Relaxed structures: InN

In InN, a fraction x of the In atoms was replaced by Al. Every composition used one cell of 16 atoms with 8 of these sites, and the atoms and the lattice relaxed.

Al3In5N8 (Cm), relaxed in PBE (VASP):
{"group": "Cm", "cell": {"a": 11.818, "b": 6.786, "c": 5.508, "beta": 90.27}, "sites": [["Al", "2a", 0.1667, 0, 0.5032], ["Al", "2a", 0.1705, 0.5, 0.5001], ["Al", "2a", 0.3301, 0.5, 0.0008], ["In", "2a", 0.3301, 0, 0.0008], ["In", "4b", 0.0877, 0.2525, 0.0006], ["In", "4b", 0.4147, 0.2569, 0.5], ["N", "2a", 0.165, 0, 0.8439], ["N", "2a", 0.1827, 0.5, 0.8495], ["N", "2a", 0.3162, 0.5, 0.348], ["N", "2a", 0.3189, 0, 0.3942], ["N", "4b", 0.0964, 0.2512, 0.4019], ["N", "4b", 0.4111, 0.2721, 0.8971]]}

Al5In3N8 (Cm), relaxed in PBE (VASP):
{"group": "Cm", "cell": {"a": 11.426, "b": 6.56, "c": 5.319, "beta": 90.25}, "sites": [["Al", "2a", 0.3385, 0.5, 0.4989], ["Al", "4b", 0.0797, 0.2487, 0.5024], ["Al", "4b", 0.4181, 0.2552, 0.0002], ["In", "2a", 0.1623, 0, 0.0012], ["In", "2a", 0.1677, 0.5, 0.9993], ["In", "2a", 0.3385, 0, 0.5004], ["N", "2a", 0.1546, 0, 0.4096], ["N", "2a", 0.1681, 0.5, 0.4143], ["N", "2a", 0.3461, 0, 0.913], ["N", "2a", 0.3466, 0.5, 0.8636], ["N", "4b", 0.0672, 0.2527, 0.8557], ["N", "4b", 0.4238, 0.272, 0.3615]]}

Al7InN8 (P3m1), relaxed in PBE (VASP):
{"group": "P3m1", "cell": {"a": 6.365, "c": 5.121}, "sites": [["Al", "1b", "1/3", "2/3", 0.5031], ["Al", "3d", 0.1663, 0.3326, 0.0015], ["Al", "3d", 0.3261, 0.163, 0.4983], ["In", "1c", "2/3", "1/3", 0.9984], ["N", "1b", "1/3", "2/3", 0.1224], ["N", "1c", "2/3", "1/3", 0.5758], ["N", "3d", 0.1673, 0.3347, 0.6247], ["N", "3d", 0.3045, 0.1523, 0.129]]}
